Relaxed structures: TaNb3N4

In TaNb3N4, every N atom was replaced by C or P. Each began in the structure of TaNb3N4, and the atoms and the lattice relaxed within its symmetry.

TaNb3N4 (Pm), unstable to distortion according to a learned potential, relaxed in PBE:
{"group": "Pm", "cell": {"a": 5.655, "b": 3.225, "c": 5.732, "beta": 90.46}, "sites": [["N", "1a", 0.405, 0, 0.3397], ["N", "1a", 0.9034, 0, 0.6649], ["N", "1b", 0.3351, 0.5, 0.7688], ["N", "1b", 0.8447, 0.5, 0.2285], ["Nb", "1a", 0.05, 0, 0.325], ["Nb", "1a", 0.545, 0, 0.6748], ["Nb", "1b", 0.4774, 0.5, 0.1115], ["Ta", "1b", 0.9793, 0.5, 0.8868]]}

TaNb3C4 (Pmm2), relaxed in PBE:
{"group": "Pmm2", "cell": {"a": 3.742, "b": 4.42, "c": 6.399}, "sites": [["C", "1a", 0, 0, 0.3328], ["C", "1b", 0, 0.5, 0.6707], ["C", "1c", 0.5, 0, 0.8313], ["C", "1d", 0.5, 0.5, 0.1653], ["Nb", "1a", 0, 0, 0.6675], ["Nb", "1b", 0, 0.5, 0.3325], ["Nb", "1c", 0.5, 0, 0.1678], ["Ta", "1d", 0.5, 0.5, 0.832]]}

TaNb3C4 (Pm), held on the lattice of TaNb3N4, relaxed in PBE:
{"group": "Pm", "cell": {"a": 5.655, "b": 3.224, "c": 5.733, "beta": 90.45}, "sites": [["C", "1a", 0.3751, 0, 0.3348], ["C", "1a", 0.8741, 0, 0.6648], ["C", "1b", 0.3725, 0.5, 0.8349], ["C", "1b", 0.875, 0.5, 0.1638], ["Nb", "1a", 0.0123, 0, 0.3354], ["Nb", "1a", 0.5098, 0, 0.6651], ["Nb", "1b", 0.5114, 0.5, 0.1654], ["Ta", "1b", 0.0097, 0.5, 0.8359]]}
